Computed properties of TaAg2In (P4mm)

This crystal was built from ZrAg2In (P4mm) by replacing Zr by Ta.

We optimised the atoms and lattice with plane-wave r2SCAN in our DFT code, keeping the symmetry. For comparison we relaxed it with the hybrid HSE06 (our DFT code).

Computing times, on virtual CPUs of a shared AMD EPYC server
Method | k-points | One run
r2SCAN (our DFT code) | 11×11×5 | 41 s on 1 CPU
MS1 (VASP) | 11×11×5 | not given
SCAN (VASP) | 11×11×5 | not given
HSE06 (our DFT code) | 9×9×4 | 97 s on 2 CPUs
One run is the wall time to compute the 4-atom cell from scratch, at fixed geometry with those k-points, plus any analysis of its bands, orbitals and charges, which differs between methods.

The plasma energy is the unscreened one, from the bands' slopes on the Fermi surface, which was sampled on a fine grid of its own, and not on the k-mesh. It is not the plasmon's energy, which is shifted by transitions between bands. Among metals that have been measured, Drude fits to optical data mostly come within 10% of such values for simple and noble metals. They are up to about 40% lower for transition metals and their compounds, and lower still for strongly correlated ones. The mean over directions is a root mean square. Spin-orbit coupling can matter with Ta: in tests on metals with 5d elements, it lowered the plasma energy by 5% typically and 17% at most. The resistivity is only the part that phonons cause in a perfect, ordered crystal, by the Boltzmann equation with harmonic phonons and no thermal expansion. In tests, half of 74 compounds measured 1.1 to 2 times r2SCAN's value, or 1.2 to 2.1 times PBEsol's, in part from their defects. A quarter measured more, carbides often several times as much, and a few about a third less than was computed. Spin-orbit coupling is left out, and can matter with Ta: in tests with Ta, W, Re, Ir and Pt, leaving it out put the resistivity 4 to 36% low. The mean over directions is the inverse of the mean conductivity, and is near a polycrystal's value. HSE06 tends to make a metal's bands too wide and its moments too large, so a GGA is often nearer to measurement.

Property | r2SCAN | HSE06
Formation energy (eV/atom) | 0.134 | 0.131
Volume per atom (Å³) | 18.27 | 18.43
Resistivity from phonons at 300 K (mean over directions), in μΩ cm | 16.5 | n/a
Drude plasma energy (mean over directions), in eV | 4.62 | n/a

It has no band gap in r2SCAN. It has none in HSE06 either.

At 0 K, r2SCAN finds no imaginary vibration in a supercell of 128 atoms. In r2SCAN it is unstable against its elements.

{"space_group": "P4mm (No. 99)", "abc_angstrom": [2.964, 2.964, 8.32], "angles": [90, 90, 90], "sites": [["Ta", "1a", 0, 0, 0.4834], ["Ag", "1a", 0, 0, 0.0011], ["Ag", "1b", 0.5, 0.5, 0.2418], ["In", "1b", 0.5, 0.5, 0.7436]]}